Relaxed structures: Ru3Pt

Films of Ru3Pt with (111) faces were cut to different thicknesses. Each has the bulk's composition, and bare surfaces. The in-plane lattice was held at the bulk's, and all atoms relaxed.

The (111) surface of Ru3Pt (Pm-3m), 4.4 Å film, relaxed in PBEsol (VASP):
8
Lattice="5.3716 0 0 -2.6858 4.652 0 0 0 15.193" pbc="T T F"
Pt 0 3.101 6.528
Ru 1.417 0.818 6.569
Ru 3.955 0.818 6.569
Ru 2.686 3.016 6.569
Ru 2.686 0.085 8.624
Ru 1.417 2.283 8.624
Ru 3.955 2.283 8.624
Pt 0 0 8.665

The (111) surface of Ru3Pt (Pm-3m), 6.6 Å film, relaxed in PBEsol (VASP):
12
Lattice="5.3716 0 0 -2.6858 4.652 0 0 0 17.3859" pbc="T T F"
Ru 1.406 0.812 6.566
Ru 3.966 0.812 6.566
Ru 2.686 3.029 6.566
Pt 0 3.101 6.565
Pt 0 0 8.693
Ru 2.686 0 8.693
Ru -1.343 2.326 8.693
Ru 1.343 2.326 8.693
Ru 0 1.623 10.82
Pt 2.686 1.551 10.821
Ru -1.28 3.84 10.82
Ru 1.28 3.84 10.82

The (111) surface of Ru3Pt (Pm-3m), 8.8 Å film, relaxed in PBEsol (VASP):
16
Lattice="5.3716 0 0 -2.6858 4.652 0 0 0 19.5789" pbc="T T F"
Pt 0 3.101 6.514
Ru 1.386 0.8 6.569
Ru 3.986 0.8 6.569
Ru 2.686 3.052 6.569
Pt 0 0 8.745
Ru 2.686 0.001 8.657
Ru 1.344 2.325 8.657
Ru 4.028 2.325 8.657
Pt 2.686 1.551 10.834
Ru 0 1.549 10.922
Ru -1.344 3.877 10.922
Ru 1.344 3.877 10.922
Ru 1.3 0.751 13.01
Ru 4.072 0.751 13.01
Ru 2.686 3.151 13.01
Pt 0 3.101 13.065
